Relaxed structures: ScO2

In ScO2, a fraction x of the O atoms was replaced by S. Every composition used one cell of 12 atoms with 8 of these sites, and the atoms and the lattice relaxed.

ScO2 (C2/m), relaxed in MS0 (VASP):
{"group": "C2/m", "cell": {"a": 6.6, "b": 3.396, "c": 5.788, "beta": 95.74}, "sites": [["O", "4i", 0.101, 0.5, 0.4532], ["O", "4i", 0.1426, 0, 0.854], ["Sc", "4i", 0.1794, 0, 0.2263]]}

Sc4S3O5 (Cm), relaxed in PBEsol (our DFT code):
{"group": "Cm", "cell": {"a": 15.938, "b": 3.47, "c": 7.441, "beta": 112.22}, "sites": [["O", "2a", 0.1598, 0, 0.853], ["O", "2a", 0.2696, 0.5, 0.384], ["O", "2a", 0.2835, 0, 0.6746], ["O", "2a", 0.3757, 0.5, 0.9523], ["O", "2a", 0.4473, 0, 0.6709], ["S", "2a", 0.0809, 0.5, 0.4174], ["S", "2a", 0.1022, 0, 0.0154], ["S", "2a", 0.3276, 0.5, 0.2289], ["Sc", "2a", 0.0767, 0.5, 0.749], ["Sc", "2a", 0.1922, 0, 0.4105], ["Sc", "2a", 0.3116, 0, 0.9653], ["Sc", "2a", 0.373, 0.5, 0.6787]]}

ScSO (Cm), relaxed in r2SCAN (our DFT code):
{"group": "Cm", "cell": {"a": 8.413, "b": 3.703, "c": 5.964, "beta": 91.32}, "sites": [["O", "2a", 0.1004, 0.5, 0.5671], ["O", "2a", 0.1798, 0, 0.1305], ["S", "2a", 0.374, 0.5, 0.8625], ["S", "2a", 0.4328, 0, 0.3987], ["Sc", "2a", 0.1763, 0, 0.7889], ["Sc", "2a", 0.2367, 0.5, 0.2522]]}

ScSO (Cm), relaxed in PBEsol (our DFT code):
{"group": "Cm", "cell": {"a": 8.348, "b": 3.698, "c": 5.85, "beta": 91.37}, "sites": [["O", "2a", 0.0995, 0.5, 0.5706], ["O", "2a", 0.1807, 0, 0.1324], ["S", "2a", 0.3759, 0.5, 0.8611], ["S", "2a", 0.4303, 0, 0.3975], ["Sc", "2a", 0.1776, 0, 0.7849], ["Sc", "2a", 0.236, 0.5, 0.2535]]}

ScSO (Cm), relaxed in MS0 (VASP):
{"group": "Cm", "cell": {"a": 8.407, "b": 3.745, "c": 5.977, "beta": 91.15}, "sites": [["O", "2a", 0.0998, 0.5, 0.5668], ["O", "2a", 0.1808, 0, 0.1329], ["S", "2a", 0.3737, 0.5, 0.8626], ["S", "2a", 0.4307, 0, 0.4002], ["Sc", "2a", 0.1762, 0, 0.7854], ["Sc", "2a", 0.2388, 0.5, 0.2522]]}

ScSO (Cm), relaxed in optB88-vdW (SIESTA):
{"group": "Cm", "cell": {"a": 8.422, "b": 3.734, "c": 5.953, "beta": 91.18}, "sites": [["O", "2a", 0.1044, 0.5, 0.5719], ["O", "2a", 0.1782, 0, 0.1317], ["S", "2a", 0.3759, 0.5, 0.8638], ["S", "2a", 0.4294, 0, 0.3957], ["Sc", "2a", 0.1785, 0, 0.7847], ["Sc", "2a", 0.2336, 0.5, 0.2522]]}

Sc4S7O (Cm), relaxed in PBEsol (our DFT code):
{"group": "Cm", "cell": {"a": 15.679, "b": 3.788, "c": 8.368, "beta": 119.58}, "sites": [["O", "2a", 0.2051, 0, 0.6198], ["S", "2a", 0.076, 0.5, 0.7099], ["S", "2a", 0.0793, 0, 0.2122], ["S", "2a", 0.2313, 0.5, 0.1152], ["S", "2a", 0.2573, 0, 0.8505], ["S", "2a", 0.279, 0.5, 0.3939], ["S", "2a", 0.4167, 0.5, 0.7841], ["S", "2a", 0.4325, 0, 0.2926], ["Sc", "2a", 0.1082, 0, 0.9351], ["Sc", "2a", 0.1286, 0.5, 0.4611], ["Sc", "2a", 0.3885, 0.5, 0.0607], ["Sc", "2a", 0.3974, 0, 0.565]]}

ScS2 (C2/m), relaxed in MS0 (VASP):
{"group": "C2/m", "cell": {"a": 8.577, "b": 4.008, "c": 6.994, "beta": 95.18}, "sites": [["S", "4i", 0.1104, 0.5, 0.4559], ["S", "4i", 0.1335, 0, 0.8506], ["Sc", "4i", 0.1798, 0, 0.2213]]}

ScS2 (C2/m), relaxed in optB88-vdW (SIESTA):
{"group": "C2/m", "cell": {"a": 8.628, "b": 3.969, "c": 6.978, "beta": 95.25}, "sites": [["S", "4i", 0.1133, 0.5, 0.455], ["S", "4i", 0.1313, 0, 0.8493], ["Sc", "4i", 0.1802, 0, 0.2185]]}
